Relaxed structures: Fe3C

The amount of B in Fe3C was varied, by putting it in place of one C atom in cells of 32 and 16 atoms. In each cell the atoms and the lattice relaxed.

B substituting for C in Fe3C (Pnma), 12.5% B, spin-polarized, relaxed in PBEsol:
32
Lattice="-4.9625 0 4.365 4.978 0 4.3824 0 6.6517 0" pbc="T T T"
Fe -0.183 4.989 0.691
Fe 0.881 0.449 1.471
Fe 0.881 2.877 1.471
C -0.595 1.663 1.926
C 0.595 4.989 2.478
Fe -2.308 1.663 2.889
Fe 2.629 1.663 2.898
Fe -0.886 3.777 2.913
Fe -0.886 6.201 2.913
Fe -3.379 3.787 3.634
Fe 1.61 3.779 3.639
Fe -3.379 6.191 3.634
Fe 1.61 6.199 3.639
Fe 0.163 1.663 3.733
C -1.887 4.989 4.082
C 3.094 4.989 4.065
C -3.074 1.663 4.68
C 1.905 1.663 4.683
Fe -1.629 0.42 5.076
Fe 3.397 0.457 5.109
Fe -1.629 2.906 5.076
Fe 3.397 2.869 5.109
Fe -0.169 4.989 5.067
Fe 0.954 0.418 5.836
Fe 0.954 2.908 5.836
Fe 2.336 4.989 5.85
Fe -2.665 4.989 5.856
B -0.574 1.663 6.246
C 0.614 4.989 6.835
Fe -0.87 3.756 7.27
Fe -0.87 6.221 7.27
Fe 0.211 1.663 8.086

B substituting for C in Fe3C (Pnma), 12.5% B, spin-polarized, relaxed in r2SCAN (doubtful):
32
Lattice="-5.1956 0 4.5345 5.2208 0 4.5628 0 6.5256 0" pbc="T T T"
Fe -0.203 4.894 0.73
Fe 0.9 0.414 1.582
Fe 0.9 2.849 1.582
C -0.655 1.631 2.078
C 0.653 4.894 2.552
Fe -2.403 1.631 3.043
Fe 2.807 1.631 3.037
Fe -0.91 3.666 3.001
Fe -0.91 6.122 3.001
Fe -3.52 3.675 3.782
Fe 1.732 3.664 3.785
Fe -3.52 6.113 3.782
Fe 1.732 6.124 3.785
Fe 0.158 1.631 3.976
C 3.286 4.894 4.244
C -1.947 4.894 4.256
C -3.262 1.631 4.856
C 1.993 1.631 4.853
Fe -1.734 0.368 5.275
Fe 3.551 0.408 5.305
Fe -1.734 2.895 5.275
Fe 3.551 2.855 5.305
Fe -0.183 4.894 5.256
Fe -2.826 4.894 6.047
Fe 2.439 4.894 6.042
Fe 0.992 0.368 6.096
Fe 0.992 2.895 6.096
B -0.604 1.631 6.467
C 0.687 4.894 7.056
Fe -0.892 3.662 7.518
Fe -0.892 6.126 7.518
Fe 0.226 1.631 8.373

B substituting for C in Fe3C (Pnma), 25% B, spin-polarized, relaxed in PBEsol:
16
Lattice="0.0147 0 4.3775 5.0101 0 0.0166 0 6.6214 0" pbc="T T T"
C 1.911 1.655 0.326
Fe 3.373 0.423 0.711
Fe 3.373 2.888 0.711
Fe 4.829 4.966 0.695
Fe 0.942 0.408 1.48
Fe 0.942 2.903 1.48
Fe 2.344 4.966 1.49
B 4.422 1.655 1.925
C 0.614 4.966 2.46
Fe 2.641 1.655 2.901
Fe 4.131 3.736 2.908
Fe 4.131 6.196 2.908
Fe 1.621 3.768 3.646
Fe 1.621 6.164 3.646
Fe 0.182 1.655 3.786
C 3.121 4.966 4.079

B substituting for C in Fe3C (Pnma), 25% B, spin-polarized, relaxed in r2SCAN (doubtful):
16
Lattice="0.0226 0 4.5314 5.2374 0 0.0254 0 6.5401 0" pbc="T T T"
C 1.983 1.635 0.347
Fe 3.512 0.373 0.749
Fe 3.512 2.897 0.749
Fe 5.043 4.905 0.712
Fe 2.413 4.905 1.49
Fe 0.965 0.378 1.578
Fe 0.965 2.892 1.578
B 4.617 1.635 2.014
C 0.673 4.905 2.502
Fe 2.808 1.635 3.049
Fe 4.326 3.675 2.973
Fe 4.326 6.135 2.973
Fe 1.739 3.682 3.764
Fe 1.739 6.128 3.764
Fe 0.164 1.635 3.982
C 3.297 4.905 4.232
